Relaxed structures from a DFT study of InGaZnO4 (R3m) with Al on 11.1% of the Zn sites (1.4×10²¹ cm⁻³); crystal with Ga and Zn in separate layers, periodic array of neutral dopants, at the undoped r2SCAN lattice

They can include metastable forms, forms that only their symmetry keeps from distorting, and reference structures, such as a clean host or a free molecule. Many lattices were held, and may come from another functional.

A doped cell (1 Al, 9 Ga, 9 In, 36 O and 8 Zn atoms), relaxed in r2SCAN on the undoped crystal's lattice:
63
Lattice="-4.966 8.6013 0 9.932 0 0 4.966 -0.9557 -8.5883" pbc="T T T"
Zn 1.656 4.787 -8.581
Al 4.967 4.782 -8.583
Zn 8.275 4.787 -8.582
O 3.457 3.908 -8.109
O 6.476 3.908 -8.11
O 4.965 6.526 -8.1
O 4.965 0.953 -8.039
O 8.282 0.951 -8.042
O 11.582 0.952 -8.042
O 9.932 3.819 -8.041
O 1.654 6.697 -8.037
O 8.278 6.697 -8.037
Ga 4.966 0.962 -6.072
Ga 8.28 0.957 -6.067
Ga 11.583 0.958 -6.066
O 3.304 1.94 -6.146
O 6.628 1.94 -6.146
O 9.932 1.92 -6.062
Ga 9.933 3.825 -6.06
O 1.676 4.762 -6.142
O 4.967 4.777 -6.124
O 8.256 4.762 -6.14
Ga 1.654 6.686 -6.064
Ga 8.277 6.686 -6.063
O 0 7.645 -6.071
O 3.33 7.632 -6.12
O 6.601 7.633 -6.119
Ga 3.32 3.827 -6.033
Ga 6.614 3.827 -6.029
Ga 4.966 6.679 -6.032
O 1.672 0.949 -4.12
O 8.259 0.948 -4.12
O 4.966 0.972 -4.129
O 3.315 3.83 -4.1
O 6.62 3.829 -4.098
O 0.001 3.871 -4.096
O -1.643 6.665 -4.099
O 1.642 6.666 -4.1
O 4.966 6.676 -4.096
In 9.932 1.913 -3.055
In 3.312 1.911 -3.027
In 6.62 1.91 -3.025
In 1.66 4.777 -3
In 4.967 4.777 -3
In 8.273 4.777 -2.998
In 3.309 7.644 -3.025
In 6.623 7.645 -3.024
In -0.001 7.653 -3.045
O 3.323 -0.007 -1.978
O 6.609 -0.008 -1.977
O 9.931 0.007 -1.989
O 1.65 2.866 -1.974
O 4.966 2.861 -1.976
O 8.281 2.866 -1.973
O 3.305 5.736 -1.96
O 6.629 5.736 -1.958
O 0 5.744 -1.811
Zn 9.931 0.003 -0.02
Zn -1.651 2.864 -0.004
Zn 1.65 2.866 -0.004
Zn 4.966 2.867 -0.016
Zn -1.659 8.596 -0.01
Zn 1.658 8.595 -0.01
